Relaxed structures: BaRuIrGe2

In BaRuIrGe2, a fraction x of the Ba atoms was replaced by Eu. Every composition used one cell of 10 atoms with 2 of these sites, and the atoms and the lattice relaxed.

BaRuIrGe2 (F222), relaxed in PBEsol:
{"group": "F222", "cell": {"a": 6.03, "b": 6.033, "c": 11.074}, "sites": [["Ba", "4a", 0, 0, 0], ["Ge", "8g", 0, 0, 0.3567], ["Ir", "4d", 0.25, 0.25, 0.75], ["Ru", "4c", 0.25, 0.25, 0.25]]}

BaRuIrGe2 (F222), relaxed in r2SCAN:
{"group": "F222", "cell": {"a": 6.068, "b": 6.071, "c": 11.431}, "sites": [["Ba", "4a", 0, 0, 0], ["Ge", "8g", 0, 0, 0.3511], ["Ir", "4d", 0.25, 0.25, 0.75], ["Ru", "4c", 0.25, 0.25, 0.25]]}

BaRuIrGe2 (started in F222), relaxed in HSE06:
{"group": "I-4m2", "cell": {"a": 4.296, "c": 11.248}, "sites": [["Ba", "2a", 0, 0, 0], ["Ge", "4e", 0, 0, 0.3506], ["Ir", "2c", 0, 0.5, 0.25], ["Ru", "2d", 0, 0.5, 0.75]]}

BaRuIrGe2 (F222), relaxed in HISS:
{"group": "F222", "cell": {"a": 6.072, "b": 6.074, "c": 11.197}, "sites": [["Ba", "4a", 0, 0, 0], ["Ge", "8g", 0, 0, 0.3485], ["Ir", "4c", 0.25, 0.25, 0.25], ["Ru", "4d", 0.25, 0.25, 0.75]]}

BaEuRu2Ir2Ge4 (C222), spin-polarized, relaxed in r2SCAN:
{"group": "C222", "cell": {"a": 6.038, "b": 10.758, "c": 6.039}, "sites": [["Ba", "2c", 0, 0.5, 0.5], ["Eu", "2a", 0, 0, 0], ["Ge", "4g", 0, 0.3617, 0], ["Ge", "4h", 0, 0.1407, 0.5], ["Ir", "4k", 0.25, 0.25, 0.753], ["Ru", "4k", 0.25, 0.25, 0.2472]]}

BaEuRu2Ir2Ge4 (C222), spin-polarized, relaxed in HSE06:
{"group": "C222", "cell": {"a": 6.043, "b": 10.746, "c": 6.043}, "sites": [["Ba", "2c", 0, 0.5, 0.5], ["Eu", "2a", 0, 0, 0], ["Ge", "4g", 0, 0.3585, 0], ["Ge", "4h", 0, 0.1423, 0.5], ["Ir", "4k", 0.25, 0.25, 0.7517], ["Ru", "4k", 0.25, 0.25, 0.2484]]}

BaEuRu2Ir2Ge4 (C222), spin-polarized, relaxed in HISS:
{"group": "C222", "cell": {"a": 6.041, "b": 10.691, "c": 6.041}, "sites": [["Ba", "2c", 0, 0.5, 0.5], ["Eu", "2a", 0, 0, 0], ["Ge", "4g", 0, 0.3562, 0], ["Ge", "4h", 0, 0.144, 0.5], ["Ir", "4k", 0.25, 0.25, 0.7514], ["Ru", "4k", 0.25, 0.25, 0.2488]]}

EuRuIrGe2 (F222), spin-polarized, relaxed in PBEsol:
{"group": "F222", "cell": {"a": 5.925, "b": 5.926, "c": 10.2}, "sites": [["Eu", "4a", 0, 0, 0], ["Ge", "8g", 0, 0, 0.3714], ["Ir", "4c", 0.25, 0.25, 0.25], ["Ru", "4d", 0.25, 0.25, 0.75]]}

EuRuIrGe2 (F222), spin-polarized, relaxed in r2SCAN:
{"group": "F222", "cell": {"a": 5.981, "b": 5.982, "c": 10.29}, "sites": [["Eu", "4a", 0, 0, 0], ["Ge", "8g", 0, 0, 0.3685], ["Ir", "4c", 0.25, 0.25, 0.25], ["Ru", "4d", 0.25, 0.25, 0.75]]}

EuRuIrGe2 (started in F222), spin-polarized, relaxed in HSE06:
{"group": "I-4m2", "cell": {"a": 4.241, "c": 10.336}, "sites": [["Eu", "2a", 0, 0, 0], ["Ge", "4e", 0, 0, 0.3651], ["Ir", "2c", 0, 0.5, 0.25], ["Ru", "2d", 0, 0.5, 0.75]]}
